Relaxed structures: ZrO2

In ZrO2, one Zr atom in 16 was replaced by Ba or Pt. All runs used one cell of 48 atoms, in which the atoms and the lattice relaxed.

ZrO2 (Pca21), relaxed in HSE12s+SOC:
{"group": "Pca2_1", "cell": {"a": 5.247, "b": 5.044, "c": 5.067}, "sites": [["O", "4a", 0.1361, 0.5662, 0.1441], ["O", "4a", 0.2295, 0.0348, 0.7485], ["Zr", "4a", 0.0307, 0.7661, 0.4985]]}

Ba substituting for Zr in ZrO2 (Pca21), 1 in 16, relaxed in HSE06:
48
Lattice="5.3368 5.126 5.2027 -5.3305 5.084 -5.1677 -5.3005 5.1194 5.1718" pbc="T T T"
Zr -2.912 6.304 -2.532
O -4.097 4.91 -1.204
O -1.301 5.282 -1.23
O -1.216 3.876 -0.934
O -6.054 8.041 -0.667
O -3.347 7.25 -0.613
Ba -0.075 1.525 -0.061
Zr -5.175 6.328 0.012
Zr -7.88 9.018 0.014
Zr -2.461 8.921 0.08
Zr -2.912 3.697 0.39
O -1.293 5.204 1.338
O -3.904 10.056 1.255
O -6.524 10.41 1.266
O -4.007 5.037 1.375
O -9.144 9.986 1.423
O -1.355 10.234 1.456
O -1.807 2.742 1.842
O -7.188 7.928 1.825
O -1.812 7.871 1.792
O 0.773 7.294 1.858
O -4.566 7.376 1.879
O 0.837 2.304 2.191
Zr -5.44 9.084 2.373
Zr 2.504 6.25 2.548
Zr -2.781 6.309 2.621
Zr -0.101 9.035 2.611
Zr -0.19 3.968 2.68
Zr -2.798 11.291 2.661
O -3.975 4.765 3.838
O 3.739 5.058 3.81
O -4.101 10.038 3.823
O 1.171 4.959 3.867
O -1.422 5.322 3.917
O -1.381 10.403 3.955
O -3.158 7.461 4.298
O 2.094 7.222 4.415
O -0.555 8.03 4.423
O -6.012 12.964 4.378
O -3.337 12.367 4.478
Zr 0.192 6.3 5.125
Zr -2.367 9 5.221
Zr -5.076 11.381 5.258
O -3.848 9.988 6.442
O -1.186 10.406 6.513
O 0.981 7.538 6.807
O -1.807 7.922 6.958
Zr -0.16 9.043 7.85

Ba substituting for Zr in ZrO2 (Pca21), 1 in 16, relaxed in PBEsol:
48
Lattice="5.3155 5.1191 5.1894 -5.3092 5.07 -5.1474 -5.2878 5.1126 5.1672" pbc="T T T"
Zr -2.885 6.278 -2.525
O -4.056 4.879 -1.197
O -1.279 5.269 -1.223
O -1.195 3.845 -0.908
O -3.318 7.213 -0.588
O -6.024 8.048 -0.633
Ba -0.069 1.529 -0.06
Zr -5.152 6.313 -0.005
Zr -7.85 9.013 0.015
Zr -2.466 8.917 0.072
Zr -2.909 3.689 0.394
O -1.316 5.203 1.328
O -3.905 10.034 1.27
O -6.524 10.414 1.278
O -4.022 5.023 1.378
O -9.131 9.966 1.423
O -1.361 10.23 1.447
O -7.183 7.935 1.846
O -1.811 7.876 1.803
O -1.797 2.746 1.858
O 0.752 7.262 1.875
O -4.56 7.353 1.887
O 0.816 2.278 2.218
Zr -5.439 9.063 2.376
Zr 2.496 6.236 2.537
Zr -2.782 6.299 2.602
Zr -0.104 9.025 2.602
Zr -0.191 3.972 2.665
Zr -2.799 11.271 2.652
O -3.961 4.753 3.833
O 3.743 5.065 3.803
O -4.067 9.994 3.844
O 1.195 4.919 3.88
O -1.4 5.331 3.905
O -1.358 10.4 3.94
O -3.139 7.426 4.305
O 2.094 7.194 4.41
O -0.547 8.038 4.434
O -6.003 12.935 4.372
O -3.321 12.333 4.492
Zr 0.189 6.288 5.106
Zr -2.373 8.999 5.195
Zr -5.061 11.359 5.251
O -3.861 9.946 6.455
O -1.206 10.411 6.495
O 0.973 7.518 6.8
O -1.82 7.928 6.951
Zr -0.178 9.037 7.817

Ba substituting for Zr in ZrO2 (Pca21), 1 in 16, relaxed in r2SCAN:
48
Lattice="5.3504 5.142 5.2164 -5.3434 5.0952 -5.1774 -5.3192 5.1347 5.1913" pbc="T T T"
Zr -2.912 6.316 -2.542
O -4.097 4.911 -1.207
O -1.3 5.308 -1.231
O -1.209 3.878 -0.927
O -3.348 7.26 -0.599
O -6.064 8.072 -0.646
Ba -0.078 1.54 -0.071
Zr -5.189 6.342 0.006
Zr -7.905 9.045 0.016
Zr -2.477 8.952 0.075
Zr -2.919 3.714 0.387
O -1.302 5.227 1.34
O -3.919 10.079 1.267
O -6.551 10.449 1.278
O -4.025 5.049 1.38
O -9.177 10.012 1.427
O -1.36 10.271 1.455
O -1.825 7.904 1.808
O -7.22 7.959 1.848
O -1.818 2.759 1.861
O 0.766 7.307 1.874
O -4.588 7.39 1.903
O 0.824 2.295 2.218
Zr -5.462 9.107 2.385
Zr -2.79 6.329 2.624
Zr 2.513 6.268 2.553
Zr -0.101 9.064 2.614
Zr -0.19 3.983 2.687
Zr -2.809 11.322 2.667
O 3.752 5.075 3.816
O -4.103 10.051 3.848
O -3.99 4.771 3.85
O 1.182 4.961 3.888
O -1.423 5.342 3.926
O -1.377 10.441 3.962
O -3.157 7.468 4.325
O 2.11 7.235 4.435
O -0.551 8.061 4.444
O -6.031 12.995 4.396
O -3.341 12.393 4.507
Zr 0.186 6.319 5.139
Zr -2.382 9.033 5.229
Zr -5.094 11.409 5.277
O -3.869 10.002 6.474
O -1.197 10.446 6.529
O 0.974 7.554 6.834
O -1.827 7.953 6.983
Zr -0.165 9.07 7.866

Ba substituting for Zr in ZrO2 (Pca21), 1 in 16, relaxed in r2SCAN+D3(BJ):
48
Lattice="5.3293 5.1275 5.1996 -5.3251 5.0807 -5.1579 -5.3047 5.123 5.1785" pbc="T T T"
Zr -2.899 6.292 -2.535
O -4.069 4.889 -1.205
O -1.29 5.299 -1.234
O -1.2 3.869 -0.918
O -3.329 7.23 -0.584
O -6.039 8.063 -0.625
Zr -5.17 6.325 -0.001
Zr -7.88 9.026 0.018
Zr -2.473 8.934 0.071
Zr -2.912 3.706 0.386
O -1.313 5.216 1.33
O -3.916 10.049 1.267
O -6.541 10.43 1.277
O -4.026 5.032 1.375
O -9.158 9.984 1.42
O -1.364 10.251 1.444
O -1.825 7.893 1.814
O -1.813 2.758 1.865
O 0.752 7.276 1.88
O -4.581 7.364 1.909
O -7.207 7.949 1.854
O 0.807 2.272 2.23
Zr -5.451 9.081 2.379
Zr 2.503 6.248 2.544
Zr -2.787 6.312 2.614
Zr -0.105 9.042 2.604
Zr -0.189 3.973 2.675
Zr -2.806 11.293 2.657
O -3.974 4.76 3.837
O 3.747 5.068 3.801
O -4.083 10.01 3.845
O 1.19 4.936 3.881
O -1.409 5.334 3.908
O -1.366 10.418 3.943
O -3.14 7.433 4.326
O 2.107 7.207 4.427
O -0.546 8.052 4.443
O -6.014 12.967 4.393
O -3.331 12.352 4.506
Zr 0.184 6.301 5.12
Ba -5.383 6.667 5.104
Zr -2.381 9.014 5.207
Zr -5.083 11.377 5.265
O -3.874 9.963 6.462
O -1.209 10.426 6.504
O 0.965 7.527 6.821
O -1.833 7.941 6.971
Zr -0.174 9.048 7.838

Ba substituting for Zr in ZrO2 (Pca21), 1 in 16, relaxed in HSE12s+SOC:
48
Lattice="5.3143 5.1099 5.1845 -5.3089 5.0699 -5.1505 -5.2788 5.1043 5.1534" pbc="T T T"
Zr -2.895 6.284 -2.521
O -4.077 4.894 -1.2
O -1.298 5.259 -1.229
O -1.209 3.868 -0.931
O -6.03 8.02 -0.665
O -3.334 7.227 -0.614
Ba -0.077 1.522 -0.058
Zr -5.154 6.311 0.014
Zr -7.847 8.993 0.017
Zr -2.452 8.895 0.08
Zr -2.9 3.691 0.383
O -1.293 5.186 1.331
O -3.891 10.028 1.251
O -6.499 10.379 1.264
O -3.995 5.021 1.369
O -9.11 9.957 1.417
O -1.355 10.202 1.45
O -1.796 2.734 1.834
O 0.773 7.272 1.85
O -1.799 7.845 1.782
O -7.154 7.906 1.818
O -4.542 7.356 1.864
O 0.835 2.294 2.185
Zr -5.415 9.056 2.367
Zr 2.494 6.228 2.541
Zr -2.772 6.288 2.614
Zr -0.102 9.007 2.602
Zr -0.188 3.952 2.671
Zr -2.787 11.263 2.653
O -3.955 4.755 3.822
O 3.726 5.042 3.797
O -4.087 10.013 3.81
O 1.169 4.944 3.853
O -1.412 5.307 3.903
O -1.374 10.372 3.939
O -3.15 7.442 4.278
O 2.083 7.2 4.4
O -0.556 8.008 4.408
O -5.992 12.926 4.359
O -3.328 12.332 4.461
Zr 0.191 6.281 5.109
Zr -2.359 8.974 5.202
Zr -5.062 11.348 5.243
O -3.838 9.958 6.419
O -1.188 10.375 6.489
O 0.98 7.516 6.782
O -1.798 7.898 6.932
Zr -0.16 9.015 7.823

Pt substituting for Zr in ZrO2 (Pca21), 1 in 16, relaxed in HSE06:
48
Lattice="5.4759 5.1153 5.3248 -5.4767 5.0369 -5.2461 -5.1241 5.1161 4.9593" pbc="T T T"
Zr -2.831 6.191 -2.65
O -4.061 4.836 -1.469
O -1.389 5.219 -1.291
O -3.315 7.217 -0.927
O -5.971 7.902 -0.77
Zr -5.046 6.195 -0.177
Zr -2.38 3.847 -0.019
Zr -7.763 8.617 0.087
Zr -2.543 8.682 0.232
O -9.095 10.098 0.891
O -6.439 10.212 1.123
O -3.83 4.894 1.166
O -3.788 10.073 1.178
O -1.092 10.383 1.182
O -1.172 5.354 1.316
O -4.238 7.478 1.445
O -1.81 2.904 1.736
O 1.057 7.506 1.676
O -7.002 7.852 1.868
O 0.813 2.232 2.021
O -1.738 7.945 1.972
Zr -5.275 8.959 2.447
Zr -0.038 9.061 2.519
Zr -2.656 11.358 2.45
Zr -2.815 6.194 2.557
Zr -0.213 3.973 2.673
Zr 2.425 6.211 2.832
O -4.627 5.495 3.491
O -1.928 4.839 3.747
O -3.859 9.97 3.741
O 3.349 4.747 3.821
O 0.707 5.404 3.805
O -1.231 10.409 3.783
O -5.714 7.967 4.31
O -0.521 8.052 4.304
O -3.129 12.319 4.274
O -3.142 7.345 4.36
O -5.804 13.033 4.361
O 2.142 7.32 4.624
Zr -4.875 11.349 4.992
Zr -2.248 9.084 5.069
Pt -4.701 6.476 5.203
Zr 0.275 6.594 5.437
O -3.668 10.003 6.354
O -1.017 10.39 6.38
O -1.482 7.823 6.679
O 1.026 7.398 7.18
Zr -0.041 9.097 7.82

Pt substituting for Zr in ZrO2 (Pca21), 1 in 16, relaxed in PBEsol:
48
Lattice="5.455 5.116 5.3112 -5.4562 5.0355 -5.2303 -5.1061 5.1171 4.9481" pbc="T T T"
Zr -2.815 6.183 -2.664
O -4.004 4.795 -1.465
O -3.285 7.184 -0.922
O -5.931 7.917 -0.745
O -0.658 7.939 -0.568
Zr -5.025 6.176 -0.199
Zr -2.371 3.866 -0.039
Zr -7.74 8.593 0.103
Zr -2.542 8.66 0.245
O -9.071 10.086 0.883
O -6.425 10.207 1.11
O -3.844 4.876 1.17
O -3.788 10.072 1.162
O -1.104 10.382 1.167
O -1.19 5.372 1.31
O -4.213 7.475 1.428
O -1.809 2.917 1.728
O 1.063 7.499 1.666
O -6.975 7.859 1.903
O -1.73 7.952 1.999
O 0.804 2.211 2.056
Zr -5.245 8.963 2.424
Zr -2.641 11.357 2.423
Zr -0.03 9.063 2.497
Zr -2.811 6.192 2.552
Zr -0.224 3.978 2.668
Zr 2.406 6.207 2.829
O -4.643 5.534 3.469
O -1.953 4.814 3.738
O -3.814 9.95 3.72
O -6.454 10.365 3.654
O 3.307 4.72 3.808
O 0.667 5.435 3.789
O -1.189 10.439 3.768
O -5.681 8.004 4.317
O -0.505 8.085 4.301
O -3.096 12.285 4.272
O -3.111 7.344 4.355
O 2.147 7.298 4.642
Zr -2.236 9.109 5.042
Zr -4.858 11.332 4.959
Pt -4.689 6.49 5.197
Zr 0.263 6.615 5.438
O -3.68 9.983 6.341
O -1.041 10.417 6.371
O -1.467 7.83 6.655
O 1.015 7.385 7.202
Zr -0.05 9.103 7.803

Pt substituting for Zr in ZrO2 (Pca21), 1 in 16, relaxed in r2SCAN:
48
Lattice="5.4877 5.1333 5.3338 -5.4885 5.0555 -5.2558 -5.1437 5.1339 4.9766" pbc="T T T"
Zr -2.833 6.212 -2.664
O -4.055 4.835 -1.47
O -3.317 7.233 -0.925
O -5.982 7.937 -0.759
Zr -5.063 6.21 -0.185
Zr -2.391 3.869 -0.03
Zr -7.789 8.642 0.094
Zr -2.555 8.71 0.235
O -9.125 10.126 0.898
O -6.46 10.248 1.124
O -3.849 4.903 1.174
O -3.804 10.108 1.175
O -1.104 10.417 1.179
O -1.181 5.382 1.319
O -4.256 7.501 1.451
O -1.819 2.919 1.74
O 1.055 7.524 1.682
O -7.03 7.888 1.893
O 0.808 2.228 2.049
O -1.749 7.98 1.99
Zr -5.287 8.99 2.448
Zr -2.662 11.401 2.448
Zr -0.036 9.09 2.518
Zr -2.825 6.217 2.565
Zr -0.216 3.987 2.679
Zr 2.431 6.232 2.837
O -4.651 5.525 3.498
O -3.863 9.998 3.747
O -6.523 10.387 3.68
O 3.351 4.76 3.829
O -1.944 4.853 3.759
O 0.699 5.426 3.813
O -1.223 10.458 3.79
O -5.731 8.011 4.329
O -0.521 8.088 4.318
O -3.135 12.353 4.29
O -3.146 7.372 4.376
O -5.816 13.089 4.388
O 2.152 7.335 4.646
Zr -4.899 11.383 4.998
Zr -2.26 9.126 5.076
Pt -4.724 6.503 5.223
Zr 0.267 6.619 5.452
O -3.69 10.025 6.373
O -1.032 10.441 6.399
O -1.495 7.856 6.7
O 1.018 7.416 7.211
Zr -0.047 9.13 7.84

Pt substituting for Zr in ZrO2 (Pca21), 1 in 16, relaxed in r2SCAN+D3(BJ):
48
Lattice="5.4655 5.1218 5.3153 -5.4669 5.0445 -5.2373 -5.1271 5.1231 4.963" pbc="T T T"
Zr -2.82 6.197 -2.661
O -4.023 4.81 -1.465
O -3.298 7.205 -0.919
O -5.951 7.928 -0.745
O -0.661 7.95 -0.573
Zr -5.044 6.191 -0.19
Zr -2.383 3.868 -0.036
Zr -7.762 8.618 0.1
Zr -2.549 8.687 0.238
O -9.098 10.1 0.893
O -6.444 10.225 1.117
O -3.847 4.885 1.172
O -3.798 10.085 1.166
O -1.109 10.394 1.168
O -1.187 5.377 1.313
O -4.239 7.483 1.444
O -1.816 2.918 1.735
O 1.054 7.504 1.675
O -7.007 7.876 1.905
O -1.746 7.967 1.997
O 0.801 2.214 2.055
Zr -5.266 8.971 2.438
Zr -2.651 11.375 2.433
Zr -0.034 9.07 2.504
Zr -2.819 6.205 2.559
Zr -0.22 3.978 2.671
Zr 2.418 6.219 2.829
O -4.648 5.527 3.483
O -1.948 4.835 3.748
O -3.837 9.967 3.731
O -6.486 10.376 3.667
O 3.326 4.736 3.81
O 0.684 5.425 3.797
O -1.204 10.446 3.774
O -5.708 8.007 4.324
O -0.514 8.082 4.307
O -3.117 12.314 4.28
O -3.13 7.352 4.371
O 2.149 7.309 4.645
Zr -4.883 11.353 4.977
Zr -2.252 9.114 5.056
Pt -4.712 6.493 5.21
Zr 0.26 6.609 5.437
O -3.689 9.996 6.353
O -1.041 10.428 6.38
O -1.49 7.842 6.676
O 1.006 7.392 7.204
Zr -0.053 9.11 7.817

Pt substituting for Zr in ZrO2 (Pca21), 1 in 16, relaxed in HSE12s+SOC:
48
Lattice="5.4541 5.0978 5.3061 -5.4561 5.0227 -5.2293 -5.1071 5.0999 4.9442" pbc="T T T"
Zr -2.821 6.174 -2.638
O -4.045 4.825 -1.463
O -1.382 5.203 -1.287
O -3.306 7.198 -0.923
O -5.952 7.878 -0.769
Zr -5.029 6.18 -0.172
Zr -2.374 3.837 -0.017
Zr -7.737 8.597 0.086
Zr -2.533 8.661 0.23
O -9.064 10.071 0.89
O -6.42 10.18 1.121
O -3.819 4.881 1.162
O -3.779 10.042 1.175
O -1.091 10.349 1.176
O -1.172 5.334 1.309
O -4.222 7.455 1.443
O -1.802 2.894 1.729
O 1.055 7.484 1.668
O -6.975 7.827 1.857
O 0.81 2.228 2.006
O -1.731 7.919 1.963
Zr -5.259 8.93 2.443
Zr -2.648 11.322 2.445
Zr -2.806 6.177 2.55
Zr -0.039 9.031 2.514
Zr -0.213 3.957 2.664
Zr 2.417 6.192 2.82
O -4.608 5.473 3.485
O -1.917 4.827 3.735
O -3.846 9.938 3.73
O 3.339 4.732 3.806
O 0.708 5.383 3.791
O -1.226 10.374 3.77
O -3.136 7.319 4.35
O -5.698 7.937 4.294
O -0.522 8.024 4.289
O -3.123 12.282 4.258
O -5.787 12.992 4.346
O 2.13 7.297 4.605
Zr -4.861 11.315 4.979
Zr -2.242 9.052 5.054
Pt -4.689 6.454 5.186
Zr 0.273 6.567 5.417
O -3.659 9.975 6.332
O -1.017 10.354 6.359
O -1.476 7.796 6.655
O 1.022 7.373 7.152
Zr -0.042 9.065 7.793
